Crystal record: BaPbRhGe2 (I4mm)

BaPbRhGe2 was built from BaSnRhGe2 (I4mm) by replacing Sn by Pb.

Method
Our DFT code relaxed the cell in r2SCAN, with our DFT code's soft PAW datasets, plane waves to 500 eV, Gaussian smearing of 0.1 eV. A copy was also relaxed with the hybrid HSE06 (our DFT code), PBEsol (our DFT code) and the machine-learned potential SevenNet-l3i5.

Computing times, on virtual CPUs of a shared Intel Xeon server
Method | k-points | One run
r2SCAN (our DFT code) | 8×8×8 | 2.1 min on 1 CPU
r2SCAN (GPAW) | 8×8×8 | not given
PBEsol (our DFT code) | 8×8×8 | 92 s on 1 CPU
r2SCAN+rVV10 (our DFT code) | 8×8×8 | 71 s on 1 CPU
HSE06 (our DFT code) | 7×7×7 | 1.9 min on 4 CPUs
SevenNet-l3i5 | n/a | under 1 s on 1 CPU
PBEsol+DMFT (w2dynamics) | 8×8×8 | not given
One run is the wall time to compute the 5-atom cell from scratch, at fixed geometry with those k-points, plus any analysis of its bands, orbitals and charges, which differs between methods. DMFT's k-points and times are for primitive cells, which can have fewer atoms, and one run covers its bands and all the iterations of its loop.

HSE06 tends to make a metal's bands too wide and its moments too large, so a GGA is often nearer to measurement. The density of states is a broadened average over interpolated bands, and can be 20% or more from the value at the Fermi level itself.

Properties
Property | Method and value
Formation energy (eV/atom) | r2SCAN gives −0.519, HSE06 gives −0.545, PBEsol gives −0.513, SevenNet-l3i5 gives −0.441
Volume per atom (Å³) | r2SCAN gives 23.81, HSE06 gives 23.53, PBEsol gives 23.14, SevenNet-l3i5 gives 24.75
Bulk modulus (GPa) | HSE06 gives 76, PBEsol gives 78, SevenNet-l3i5 gives 65
Density of states at E_F (states/eV per atom) | r2SCAN gives 0.36, HSE06 gives 0.29, PBEsol gives 0.37
Shear modulus (GPa) | HSE06 gives 37, PBEsol gives 37, SevenNet-l3i5 gives 17
Debye temperature from elasticity (K) | HSE06 gives 244, PBEsol gives 244, SevenNet-l3i5 gives 170

It has no band gap in r2SCAN. It has none in HSE06 either. VdW-DF2 in the program VASP disagrees on the volume per atom, giving 27.22 Å³. Dynamical mean-field theory (PBEsol+DMFT in w2dynamics; U = 4.5 eV and J = 0.67 eV on Rh d) describes the paramagnet at 600 K. Such results depend on U and J. The paramagnet is a Fermi liquid. It has a mass enhancement of 1.0 and no large unscreened d moment.

Stability
At 0 K, PBEsol finds no imaginary vibration at the zone centre.

Structure
data_BaPbRhGe2
_symmetry_space_group_name_H-M 'I4mm'
_symmetry_Int_Tables_number 107
_cell_length_a 4.71
_cell_length_b 4.71
_cell_length_c 10.731
_cell_angle_alpha 90
_cell_angle_beta 90
_cell_angle_gamma 90
loop_
_atom_site_label
_atom_site_fract_x
_atom_site_fract_y
_atom_site_fract_z
Ge1 0 0.5 0.26
Rh1 0 0 0.3397
Pb1 0 0 0.5945
Ba1 0 0 0.0006